Relaxed structures: SrSi

Biaxial strain was applied to SrSi in the (100) plane. Positive strain is tensile. The atoms and the rest of the lattice relaxed, so that the only stress is the imposed one.

SrSi (Cmcm), -1.2% biaxial strain in the (100) plane, relaxed in PBE (Quantum ESPRESSO):
{"group": "Cmcm", "cell": {"a": 4.849, "b": 11.252, "c": 3.998}, "sites": [["Si", "4c", 0, 0.0647, 0.75], ["Sr", "4c", 0, 0.3602, 0.75]]}

SrSi (Cmcm), +1.2% biaxial strain in the (100) plane, relaxed in PBE (Quantum ESPRESSO):
{"group": "Cmcm", "cell": {"a": 4.776, "b": 11.526, "c": 4.096}, "sites": [["Si", "4c", 0, 0.0633, 0.75], ["Sr", "4c", 0, 0.3612, 0.75]]}

SrSi (Cmcm), +2.4% biaxial strain in the (100) plane, relaxed in PBE (Quantum ESPRESSO):
{"group": "Cmcm", "cell": {"a": 4.742, "b": 11.662, "c": 4.144}, "sites": [["Si", "4c", 0, 0.0625, 0.75], ["Sr", "4c", 0, 0.3619, 0.75]]}

SrSi (Cmcm), +2.4% biaxial strain in the (100) plane, other dimensions held, relaxed in PBE (Quantum ESPRESSO):
{"group": "Cmcm", "cell": {"a": 4.811, "b": 11.662, "c": 4.144}, "sites": [["Si", "4c", 0, 0.0627, 0.75], ["Sr", "4c", 0, 0.3623, 0.75]]}
